Y2TaNbO8 (P-1)

Y2TaNbO8 was modelled from YTaO4 (Pc; itself made from HfO2 by substitution) by making a 2 + 2 superlattice of Ta and Nb (001) planes (on the ordered crystal's own axes).

The geometry is from PBEsol (VASP, 520 eV cutoff) under symmetry constraints. Single-point runs followed with the hybrid HSE06@PBE (GPAW). Values from the machine-learned potential MACE-MPA-0 follow a separate relaxation.

Computing times, on virtual CPUs of a shared server
Method | k-points | One run
PBEsol (VASP) | 4×4×2 | not given
HSE06@PBE (GPAW) | 3×2×1 | 2.4 min on 6 CPUs
MACE-MPA-0 | n/a | under 1 s on 1 CPU
One run is the wall time to compute the 24-atom cell from scratch, at fixed geometry with those k-points, plus any analysis of its bands, orbitals and charges, which differs between methods.

In PBEsol, the conduction edge lies off the points of symmetry and was only roughly located, which at times puts the electron mass 10% or more off.

Triclinic, P-1 (No. 2), with a = 5.099 Å, b = 5.406 Å, c = 10.567 Å, α = 90.0°, β = 83.5°, γ = 90.0°
O 2i (0.250, 0.078, 0.7002), 2i (0.252, 0.080, 0.2016), 2i (0.265, 0.440, 0.5071), 2i (0.266, 0.441, 0.0059), 2i (0.269, 0.560, 0.2561), 2i (0.739, 0.441, 0.2432), 2i (0.749, 0.080, 0.5488), 2i (0.750, 0.078, 0.0495)
Y 2i (0.002, 0.765, 0.1248), 2i (0.002, 0.240, 0.3748)
Nb 2i (0.498, 0.299, 0.6246)
Ta 2i (0.502, 0.305, 0.1255)

At 0 K, MACE-MPA-0 finds no imaginary vibration in a supercell of 48 atoms.

Band gap (eV): PBEsol gives 3.52, HSE06@PBE gives 5.55
Formation energy (eV/atom): PBEsol gives −3.338, MACE-MPA-0 gives −3.349
Volume per atom (Å³): PBEsol gives 12.06, MACE-MPA-0 gives 12.72
Bulk modulus (GPa): MACE-MPA-0 gives 138
Harmonic-mean electron mass (m_e): PBEsol gives 4.410
Harmonic-mean hole mass (m_e): PBEsol gives 1.77

In PBEsol the gap is indirect; the valence edge is mainly O p; the conduction edge is mainly Nb d.